Crystal record: FeS2I (C2/m)

This crystal was built from FeO2I (R-3m) by replacing O by S.

Structure relaxed by PBEsol in the program VASP.

Computing times, on virtual CPUs of a shared AMD EPYC server
Method | k-points | One run
PBEsol (VASP) | 9×5×9 | not given
HSE06 (VASP) | 5×3×5 | not given
PBEsol+DMFT (w2dynamics) | 12×12×12 | 6.5 min on 8 CPUs
One run is the wall time to compute the 8-atom cell from scratch, at fixed geometry with those k-points, plus any analysis of its bands, orbitals and charges, which differs between methods. DMFT's k-points and times are for primitive cells, which can have fewer atoms, and one run covers its bands and all the iterations of its loop.

The cell's proportions changed by 30% as it relaxed. To within 0.02 Å, the relaxed crystal has the higher symmetry R-3m. In a test of crystals so near a higher symmetry, about one in twenty had stopped over 1 meV per atom short of its minimum. The formation energy's elemental references include the I2 molecule and the S8 molecule. The density of states is a broadened average over interpolated bands, and can be 20% or more from the value at the Fermi level itself. Bulk FeS2I was computed with one antiparallel order, which can lower its symmetry. At its relaxed geometry under PBEsol, the parallel order ends within 15 meV per magnetic atom, so the true order is left open.

Method | Formation energy (eV/atom) | Volume per atom (Å³) | Density of states within 0.4 eV of E_F (states/eV per atom)
PBEsol | −0.284 | 19.39 | 0.84

It has no band gap in PBEsol, and the states at the Fermi level are mainly Fe d. Dynamical mean-field theory (PBEsol+DMFT in w2dynamics; U = 7.2 eV and J = 0.82 eV on Fe d; a static U of 3 eV on I p and 3 eV on S p) describes the paramagnet at 600 K. Such results depend on U and J, and some true Mott insulators stay metals. The paramagnet is a Fermi liquid. It has a mass enhancement of 1.6 and no large unscreened d moment.

data_FeS2I
_symmetry_space_group_name_H-M 'C2/m'
_symmetry_Int_Tables_number 12
_cell_length_a 6.012
_cell_length_b 3.481
_cell_length_c 7.679
_cell_angle_alpha 90
_cell_angle_beta 105.1
_cell_angle_gamma 90
loop_
_atom_site_label
_atom_site_fract_x
_atom_site_fract_y
_atom_site_fract_z
S1 0.3803 0 0.1401
Fe1 0 0 0
I1 0 0.5 0.5